Orthorhombic CaCu2 from first principles

CaCu2 was modelled from CaZn2 (Imma) by replacing Zn by Cu.

Method
The geometry is from r2SCAN (our DFT code, 500 eV cutoff) under symmetry constraints. Values from PBEsol (our DFT code) follow a separate relaxation.

Computing times, on virtual CPUs of a shared AMD EPYC server
Method | k-points | One run
r2SCAN (our DFT code) | 10×10×10 | 98 s on 1 CPU
PBEsol (our DFT code) | 10×10×10 | 61 s on 1 CPU
r2SCAN+D3(BJ) (VASP) | 10×10×10 | not given
OFR2 (VASP) | 10×10×10 | not given
HSE06 (our DFT code) | 8×8×8 | 48 s on 8 CPUs
HISS (our DFT code) | 8×8×8 | 51 s on 8 CPUs
One run is the wall time to compute the 6-atom cell from scratch, at fixed geometry with those k-points, plus any analysis of its bands, orbitals and charges, which differs between methods.

The plasma energy is the unscreened one, from the bands' slopes on the Fermi surface, which was sampled on a fine grid of its own, and not on the k-mesh. It is not the plasmon's energy, which is shifted by transitions between bands. Among metals that have been measured, Drude fits to optical data mostly come within 10% of such values for simple and noble metals. They are up to about 40% lower for transition metals and their compounds, and lower still for strongly correlated ones. The mean over directions is a root mean square. The resistivity is only the part that phonons cause in a perfect, ordered crystal, by the Boltzmann equation with harmonic phonons and no thermal expansion. In tests, half of 74 compounds measured 1.1 to 2 times r2SCAN's value, or 1.2 to 2.1 times PBEsol's, in part from their defects. A quarter measured more, carbides often several times as much, and a few about a third less than was computed. The mean over directions is the inverse of the mean conductivity, and is near a polycrystal's value.

Structure
The crystal is orthorhombic (Imma). Its primitive cell in POSCAR format:
CaCu2
1.0
-2.1483 3.4923 3.636
2.1483 -3.4923 3.636
2.1483 3.4923 -3.636
Ca Cu
2 4
Direct
0.801 0.051 0.75
0.199 0.949 0.25
0.2275 0.6625 0.565
0.7725 0.3375 0.435
0.5975 0.6625 0.935
0.4025 0.3375 0.065

Properties
Method | Formation energy (eV/atom) | Volume per atom (Å³) | Resistivity from phonons at 300 K (mean over directions), in μΩ cm | Drude plasma energy (mean over directions), in eV
r2SCAN | −0.091 | 18.19 | 9.0 | 5.07
PBEsol | −0.084 | 17.73 | 8.3 | 4.96

It has no band gap in r2SCAN. It has none in HSE06 or HISS either.

Stability
At 0 K, r2SCAN finds no imaginary vibration in a supercell of 384 atoms.